Computed properties of Cs2PtH2 (R-3m)

Cs2PtH2 was built from Rb2PtH2 (R-3m) by replacing Rb by Cs.

The geometry is from HSE06 (VASP, 520 eV cutoff) under symmetry constraints. Single-point runs followed with MS2 (GPAW). Values from r2SCAN (VASP) and the machine-learned potential PET-MAD-S 1.6 follow a separate relaxation.

Computing times, on virtual CPUs of a shared Intel Xeon server
Method | k-points | One run
HSE06 (VASP) | 4×4×4 | not given
r2SCAN (VASP) | 7×7×7 | not given
MS2 (GPAW) | 7×7×7 | 3.9 min on 2 CPUs
DD-PBE0 (VASP) | 4×4×4 | not given
PET-MAD-S 1.6 | n/a | under 1 s on 1 CPU
One run is the wall time to compute the 5-atom cell from scratch, at fixed geometry with those k-points, plus any analysis of its bands, orbitals and charges, which differs between methods. One run of DD-PBE0 (VASP) leaves out the run for its permittivity. Semilocal runs correct the energies, forces and stresses of HSE06 (VASP) for a coarse k-mesh, and a single run's time leaves them out.

Spin-orbit coupling is left out of the properties listed below, though the crystal holds Pt.

The crystal is trigonal (R-3m). Its primitive cell in extended XYZ format, in Å:
5
Lattice="5.5197 0 0 -2.7598 -4.7802 0 0 3.1868 -6.206" pbc="T T T"
H 2.76 -1.593 -4.542
H 0 0 -1.664
Cs 2.76 -1.593 -1.463
Cs 0 0 -4.743
Pt 0 0 0

At 0 K, PBEsol in the program Quantum ESPRESSO finds no imaginary vibration at the zone centre.

Property | Method and value
Band gap (eV) | HSE06 gives 3.21, r2SCAN gives 2.52, MS2 gives 2.42
Formation energy (eV/atom) | HSE06 gives −0.397, r2SCAN gives −0.405, PET-MAD-S 1.6 gives −0.375
Volume per atom (Å³) | HSE06 gives 32.75, r2SCAN gives 32.28, PET-MAD-S 1.6 gives 30.84
Bulk modulus (GPa) | PET-MAD-S 1.6 gives 14
Harmonic-mean electron mass (m_e) | r2SCAN gives 0.694
Shear modulus (GPa) | PET-MAD-S 1.6 gives 3
Debye temperature from elasticity (K) | PET-MAD-S 1.6 gives 86
Highest TO phonon at Γ (cm⁻¹) | PET-MAD-S 1.6 gives 1970

In HSE06 the gap is indirect. The hybrid DD-PBE0 in the program VASP disagrees on the band gap, giving 4.14 eV.